Crystal record: Tb2Cr17B2 (C2/m)

The starting structure is that of Sm2Mn17C2 (C2/m), with Sm replaced by Tb, Mn replaced by Cr, and C replaced by B.

Method
VASP relaxed the atoms and the lattice in PBE, with PBE PAW potentials (B, Cr_pv, Tb_3), a 520 eV cutoff, Gaussian smearing of 0.1 eV and 4×4×4 k-points along the computed cell's own vectors. The spins are collinear and spin–orbit coupling is left out, so no moment has an orbital part. An atom's moment is the part within a sphere round it, so the atoms' moments needn't add up to the cell's.

Computing times, on virtual CPUs of a shared server
Method | k-points | Work | Runs | Total CPU time
PBE (VASP) | 4×4×4 | 1 cell of 21 atoms, relaxed | 3 | 3.3 h
A total includes any relaxation, mostly from another method's geometry, and further runs for band edges, spin states, other properties or references, whose cells and meshes can differ.

The 4f electrons of Tb are frozen in the core, as in Tb³⁺, so no computed moment includes theirs. By Hund's rules the free ion has 9 μB, from spin and orbit together, and a crystal's field can lower that. The PBE formation energy is against the pure elements, each relaxed by the same method, and has no fitted corrections. In a test on known compounds, such values lay typically 0.05 eV per atom from measured enthalpies, and over 0.18 in one case of ten.

Structure
The crystal is monoclinic (C2/m). Its 21-atom cell in fractional coordinates:
a, b, c = 6.501, 6.501, 6.623 Å; α, β, γ = 95.59°, 95.59°, 81.08°
B 0 0.5 0.5
B 0.5 0 0.5
Cr 0.9093 0.9093 0.0927
Cr 0.0907 0.0907 0.9073
Cr 0.6874 0.3126 0
Cr 0.005 0.7195 0.7307
Cr 0.2805 0.995 0.2693
Cr 0.995 0.2805 0.2693
Cr 0.7195 0.005 0.7307
Cr 0.3126 0.6874 0
Cr 0.3361 0.852 0.667
Cr 0.3383 0.3383 0.1507
Cr 0.852 0.3361 0.667
Cr 0.6639 0.148 0.333
Cr 0.6617 0.6617 0.8493
Cr 0.148 0.6639 0.333
Cr 0 0 0.5
Cr 0.5 0 0
Cr 0 0.5 0
Tb 0.6528 0.6528 0.3387
Tb 0.3472 0.3472 0.6613

Spin moments in μB, without the 4f electrons of Tb, in the same order of atoms:
PBE: 0.00 0.00 0.00 0.00 0.00 0.00 0.00 0.00 0.00 0.00 0.00 0.00 0.00 0.00 0.00 0.00 0.00 0.00 0.00 0.00 0.00

Results
Property | Method and value
Net spin moment of the 21-atom cell, without the 4f electrons of Tb | PBE gives 0.00 μB
Formation energy | PBE gives 0.152 eV/atom
Volume | PBE gives 13.06 Å³ per atom

In PBE the state given has no atom with a moment of 0.1 μB or more, and no gap or one of under 0.1 eV. Its spins started with sizes of 3 μB on Cr. The crystal was relaxed from a start with parallel spins. No antiparallel start was tried, and one might keep its moments. The relaxation kept the symmetry of the atoms and their starting spins. Any distortions of under 0.02 Å were then averaged out.

As the formation energy is positive, the crystal is unstable against its elements in this method.